Relaxed structures: In2Ga6N7Sb

One point defect at a time was put into In2Ga6N7Sb: Ga-on-In antisite (2-fold site); In interstitial; Li interstitial. The perfect cell has 32 atoms. Its lattice was held, and the atoms relaxed.

In2Ga6N7Sb (Pm), relaxed in PBEsol:
{"group": "Pm", "cell": {"a": 5.297, "b": 3.214, "c": 13.496, "beta": 94.69}, "sites": [["Ga", "1a", 0.0506, 0, 0.3304], ["Ga", "1a", 0.5101, 0, 0.0574], ["Ga", "1a", 0.9781, 0, 0.9212], ["Ga", "1b", 0.0205, 0.5, 0.1227], ["Ga", "1b", 0.4653, 0.5, 0.8542], ["Ga", "1b", 0.9301, 0.5, 0.7192], ["In", "1a", 0.418, 0, 0.63], ["In", "1b", 0.5756, 0.5, 0.2795], ["N", "1a", 0.0204, 0, 0.6461], ["N", "1a", 0.137, 0, 0.0581], ["N", "1a", 0.6058, 0, 0.921], ["N", "1b", 0.0922, 0.5, 0.854], ["N", "1b", 0.1545, 0.5, 0.265], ["N", "1b", 0.5681, 0.5, 0.7211], ["N", "1b", 0.6516, 0.5, 0.1211], ["Sb", "1a", 0.8221, 0, 0.4991]]}

In2Ga6N7Sb (Pm), relaxed in r2SCAN:
{"group": "Pm", "cell": {"a": 5.285, "b": 3.224, "c": 13.743, "beta": 90.67}, "sites": [["Ga", "1a", 0.4911, 0, 0.0551], ["Ga", "1a", 0.9493, 0, 0.3158], ["Ga", "1a", 0.9853, 0, 0.9216], ["Ga", "1b", 0.4861, 0.5, 0.8566], ["Ga", "1b", 0.9767, 0.5, 0.7237], ["Ga", "1b", 0.9879, 0.5, 0.1184], ["In", "1a", 0.4814, 0, 0.638], ["In", "1b", 0.5078, 0.5, 0.274], ["N", "1a", 0.0815, 0, 0.6515], ["N", "1a", 0.117, 0, 0.0556], ["N", "1a", 0.6126, 0, 0.9214], ["N", "1b", 0.0909, 0.5, 0.2585], ["N", "1b", 0.1121, 0.5, 0.8558], ["N", "1b", 0.6137, 0.5, 0.7265], ["N", "1b", 0.6186, 0.5, 0.1172], ["Sb", "1a", 0.888, 0, 0.5102]]}

A neutral Ga-on-In antisite (2-fold site) in In2Ga6N7Sb (Pm), 32-atom cell, relaxed in PBEsol:
32
Lattice="-5.2918 3.2143 -0.2229 5.2918 3.2143 0.2229 -0.5375 3.2143 -13.4855" pbc="T T T"
N -2.58 6.424 -12.524
Ga -0.609 3.216 -12.437
Ga -0.609 6.426 -12.437
N 2.712 6.433 -12.301
Ga -3.285 4.821 -11.643
N 0.035 4.821 -11.504
N 0.033 8.036 -11.508
Ga 2.01 4.821 -11.427
N -2.662 4.821 -9.823
Ga -0.743 4.821 -9.717
Ga -0.743 8.036 -9.719
N 2.632 4.821 -9.611
N -0.223 3.213 -8.714
N -0.223 6.43 -8.714
In -3.399 6.433 -8.628
In 1.892 6.424 -8.405
Sb -1.191 3.228 -6.77
Sb -1.191 6.415 -6.77
Ga -0.006 3.232 -4.366
Ga -0.006 6.411 -4.366
In -2.402 4.821 -3.875
N 0.677 1.607 -3.562
N 0.798 4.821 -3.531
Ga 2.834 4.821 -3.485
N -1.941 1.607 -1.769
Ga 0.028 1.607 -1.677
N -1.9 4.821 -1.717
Ga 0.056 4.821 -1.663
N -4.605 3.223 -0.987
Ga -2.628 3.22 -0.899
N 0.687 3.206 -0.764
Ga 2.663 3.209 -0.676

A neutral Ga-on-In antisite (2-fold site) in In2Ga6N7Sb (Pm), 32-atom cell, relaxed in r2SCAN:
32
Lattice="-5.2849 3.2238 -0.0392 5.2849 3.2238 0.0392 -0.058 3.2238 -13.7429" pbc="T T T"
Ga -0.135 3.226 -12.672
N -2.106 6.447 -12.696
Ga -0.135 6.446 -12.672
N 3.179 6.448 -12.657
Ga -2.772 4.836 -11.802
N 0.54 4.836 -11.761
Ga 2.517 4.836 -11.76
N 0.536 8.06 -11.761
N -2.089 4.836 -10.009
N 3.198 4.836 -9.967
Ga -0.168 4.836 -9.95
Ga -0.168 8.06 -9.941
N 0.388 3.226 -8.947
N 0.388 6.445 -8.947
In -2.779 6.449 -8.79
In 2.506 6.447 -8.751
Sb -0.631 3.281 -7.004
Sb -0.631 6.39 -7.004
Ga -0.299 3.241 -4.306
Ga -0.299 6.431 -4.306
In -2.594 4.836 -3.829
N 0.49 1.612 -3.576
N 0.596 4.836 -3.522
Ga 2.63 4.836 -3.55
Ga -0.076 1.612 -1.658
N -2.013 4.836 -1.657
Ga -0.053 4.836 -1.64
N 3.235 4.836 -1.629
N -4.677 3.233 -0.806
Ga -2.698 3.234 -0.795
N 0.608 3.214 -0.767
Ga 2.587 3.214 -0.756

A neutral Li interstitial in In2Ga6N7Sb (Pm), 32-atom cell, relaxed in PBEsol:
33
Lattice="-5.2918 3.2143 -0.2229 5.2918 3.2143 0.2229 -0.5375 3.2143 -13.4855" pbc="T T T"
N -2.682 6.43 -12.43
Ga -0.715 3.216 -12.344
Ga -0.715 6.427 -12.344
N 2.609 6.427 -12.207
Ga -3.362 4.821 -11.555
N -0.046 4.821 -11.413
N -0.046 8.036 -11.422
Ga 1.929 4.821 -11.326
N -2.704 4.821 -9.758
Ga -0.793 4.821 -9.616
Ga -0.777 8.036 -9.626
N 2.594 4.821 -9.521
N -0.235 3.215 -8.612
N -0.235 6.428 -8.612
In -3.385 6.434 -8.524
In 1.907 6.423 -8.301
Sb -1.099 3.137 -6.656
Sb -1.099 6.506 -6.656
Li -3.256 4.821 -6.241
Ga 0.704 3.226 -4.438
Ga 0.704 6.417 -4.438
In -2.194 4.821 -3.771
In 3.104 4.821 -3.599
N 0.08 1.607 -3.521
N 0.082 4.821 -3.532
N -2.096 1.607 -1.613
Ga -0.132 1.607 -1.573
N -2.081 4.821 -1.601
Ga -0.115 4.821 -1.569
N -4.748 3.217 -0.907
Ga -2.783 3.213 -0.794
N 0.544 3.212 -0.685
Ga 2.509 3.216 -0.571

A neutral Li interstitial in In2Ga6N7Sb (Pm), 32-atom cell, relaxed in r2SCAN:
33
Lattice="-5.2849 3.2238 -0.0392 5.2849 3.2238 0.0392 -0.058 3.2238 -13.7429" pbc="T T T"
Ga -0.287 3.226 -12.576
Ga -0.287 6.446 -12.576
N 3.029 6.444 -12.57
N -2.256 6.451 -12.61
Ga -2.927 4.836 -11.721
N 0.382 4.836 -11.653
Ga 2.36 4.836 -11.666
N 0.376 8.06 -11.655
N -2.26 4.836 -9.937
N 3.019 4.836 -9.859
Ga -0.352 4.836 -9.843
Ga -0.347 8.06 -9.843
N 0.193 3.228 -8.831
N 0.193 6.444 -8.831
In -2.929 6.436 -8.676
In 2.356 6.459 -8.636
Sb -0.611 3.169 -6.837
Sb -0.611 6.503 -6.837
Li -2.951 4.836 -6.274
Ga 0.78 3.227 -4.336
Ga 0.78 6.444 -4.336
In 3.091 4.836 -3.779
In -2.18 4.836 -3.736
N 0.047 1.612 -3.508
N 0.06 4.836 -3.505
N -2.147 4.836 -1.552
Ga -0.201 1.612 -1.548
Ga -0.178 4.836 -1.538
N 3.125 4.836 -1.528
N -4.804 3.227 -0.712
Ga -2.831 3.221 -0.718
N 0.481 3.22 -0.673
Ga 2.454 3.227 -0.679
